Relaxed structures: Al3GaN2As2

In Al3GaN2As2, a fraction x of the N atoms was replaced by P. Every composition used one cell of 8 atoms with 2 of these sites, and the atoms and the lattice relaxed.

Al3GaN2As2 (Amm2), relaxed in HISS (our DFT code):
{"group": "Amm2", "cell": {"a": 3.561, "b": 7.066, "c": 9.912}, "sites": [["Al", "2b", 0.5, 0, 0.0908], ["Al", "4d", 0, 0.2475, 0.4062], ["As", "4e", 0.5, 0.245, 0.2507], ["Ga", "2b", 0.5, 0, 0.6013], ["N", "2a", 0, 0, 0.4956], ["N", "2a", 0, 0, 0.9983]]}

Al3GaN2As2 (Amm2), relaxed in vdW-DF-cx (SIESTA):
{"group": "Amm2", "cell": {"a": 3.62, "b": 7.055, "c": 10.191}, "sites": [["Al", "2b", 0.5, 0, 0.0885], ["Al", "4d", 0, 0.2481, 0.4062], ["As", "4e", 0.5, 0.2431, 0.2526], ["Ga", "2b", 0.5, 0, 0.5997], ["N", "2a", 0, 0, 0.4956], ["N", "2a", 0, 0, 0.9987]]}

Al3GaPNAs2 (Amm2), relaxed in r2SCAN (our DFT code):
{"group": "Amm2", "cell": {"a": 3.801, "b": 7.539, "c": 10.549}, "sites": [["Al", "2b", 0.5, 0, 0.1161], ["Al", "4d", 0, 0.2157, 0.3932], ["As", "4e", 0.5, 0.2471, 0.2525], ["Ga", "2b", 0.5, 0, 0.6061], ["N", "2a", 0, 0, 0.494], ["P", "2a", 0, 0, 0.9924]]}

Al3GaPNAs2 (Amm2), relaxed in PBEsol (our DFT code):
{"group": "Amm2", "cell": {"a": 3.79, "b": 7.55, "c": 10.511}, "sites": [["Al", "2b", 0.5, 0, 0.1154], ["Al", "4d", 0, 0.2142, 0.3941], ["As", "4e", 0.5, 0.2474, 0.2525], ["Ga", "2b", 0.5, 0, 0.605], ["N", "2a", 0, 0, 0.4962], ["P", "2a", 0, 0, 0.9901]]}

Al3GaPNAs2 (Amm2), relaxed in HISS (our DFT code):
{"group": "Amm2", "cell": {"a": 3.773, "b": 7.505, "c": 10.502}, "sites": [["Al", "2b", 0.5, 0, 0.1162], ["Al", "4d", 0, 0.2154, 0.3933], ["As", "4e", 0.5, 0.2473, 0.2519], ["Ga", "2b", 0.5, 0, 0.6063], ["N", "2a", 0, 0, 0.4947], ["P", "2a", 0, 0, 0.9923]]}

Al3GaPNAs2 (Amm2), relaxed in HSE06 (our DFT code):
{"group": "Amm2", "cell": {"a": 3.795, "b": 7.54, "c": 10.549}, "sites": [["Al", "2b", 0.5, 0, 0.1157], ["Al", "4d", 0, 0.215, 0.3935], ["As", "4e", 0.5, 0.2467, 0.2524], ["Ga", "2b", 0.5, 0, 0.606], ["N", "2a", 0, 0, 0.4948], ["P", "2a", 0, 0, 0.9918]]}

Al3GaPNAs2 (Amm2), relaxed in vdW-DF-cx (SIESTA):
{"group": "Amm2", "cell": {"a": 3.835, "b": 7.606, "c": 10.637}, "sites": [["Al", "2b", 0.5, 0, 0.1154], ["Al", "4d", 0, 0.2154, 0.3934], ["As", "4e", 0.5, 0.2467, 0.2529], ["Ga", "2b", 0.5, 0, 0.6052], ["N", "2a", 0, 0, 0.4953], ["P", "2a", 0, 0, 0.9914]]}

Al3GaP2As2 (Amm2), relaxed in HISS (our DFT code):
{"group": "Amm2", "cell": {"a": 3.925, "b": 7.851, "c": 11.105}, "sites": [["Al", "2b", 0.5, 0, 0.1205], ["Al", "4d", 0, 0.2499, 0.8792], ["As", "4e", 0.5, 0.2495, 0.25], ["Ga", "2b", 0.5, 0, 0.6212], ["P", "2a", 0, 0, 0.5001], ["P", "2a", 0, 0, 0.9998]]}

Al3GaP2As2 (Amm2), relaxed in vdW-DF-cx (SIESTA):
{"group": "Amm2", "cell": {"a": 3.974, "b": 7.947, "c": 11.242}, "sites": [["Al", "2b", 0.5, 0, 0.1202], ["Al", "4d", 0, 0.2497, 0.8794], ["As", "4e", 0.5, 0.2489, 0.2503], ["Ga", "2b", 0.5, 0, 0.6211], ["P", "2a", 0, 0, 0.4994], ["P", "2a", 0, 0, 0.9999]]}
